MgCdZn2Se2S2 (C2)

MgCdZn2Se2S2 was built from MgCdZn2Se4 (I-42m) by replacing 50% of the Se by S in an ordered pattern.

How was it computed?
The geometry is from HSE06 (our DFT code, 420 eV cutoff) under symmetry constraints. Values from r2SCAN (our DFT code) and the machine-learned potential MACE-MPA-0+D3(BJ) follow a separate relaxation.

Computing times, on virtual CPUs of a shared AMD EPYC server
Method | k-points | One run
HSE06 (our DFT code) | 4×4×4 | 1.8 min on 2 CPUs
r2SCAN (our DFT code) | 6×6×6 | 2.2 min on 1 CPU
r2SCAN+D3(BJ)-ATM (our DFT code) | 6×6×6 | 85 s on 1 CPU
CAM-B3LYP (our DFT code) | 3×3×3 | 2 min on 1 CPU
MACE-MPA-0+D3(BJ) | n/a | under 1 s on 1 CPU
One run is the wall time to compute the 8-atom cell from scratch, at fixed geometry with those k-points, plus any analysis of its bands, orbitals and charges, which differs between methods. Semilocal runs correct the energies, forces and stresses of HSE06 (our DFT code) and CAM-B3LYP (our DFT code) for a coarse k-mesh, and a single run's time leaves them out.

The formation energy's elemental references include the S8 molecule.

Where are the atoms?
The crystal is monoclinic (C2). Its primitive cell in POSCAR format:
MgCdZn2Se2S2
1.0
-2.8545 2.8648 5.7764
2.8545 -2.8534 5.7708
2.8545 2.8534 -5.7708
Mg Zn S Se Cd
1 2 2 2 1
Direct
0 0.0175 0.0175
0.234 0.7486 0.4826
0.766 0.2485 0.5146
0.8906 0.3773 0.9997
0.1094 0.1091 0.4867
0.6236 0.6233 0.5134
0.3764 0.8897 0.9996
0.5 0.486 0.986

What does the calculation predict?
Method | Band gap (eV) | Formation energy (eV/atom) | Volume per atom (Å³) | Bulk modulus (GPa)
HSE06 | 2.71 | −1.011 | 23.56 | n/a
r2SCAN | 2.23 | −1.031 | 23.30 | n/a
MACE-MPA-0+D3(BJ) | n/a | −0.873 | 23.20 | 61

In HSE06 the gap is direct. CAM-B3LYP typically makes a semiconductor's gap 2.5 eV too wide. The hybrid CAM-B3LYP in our DFT code disagrees on the band gap, giving 5.32 eV. vdW-DF2 typically makes a semiconductor's gap 1.0 eV too narrow. VdW-DF2 in the program VASP disagrees on the band gap, giving 1.17 eV.

What is known of its stability?
At 0 K, HSE06 finds no imaginary vibration at the zone centre. Its HSE06 energy of mixing from MgCdZn2Se4 and MgCdZn2S4 in the I-42m structure is +5 meV/atom.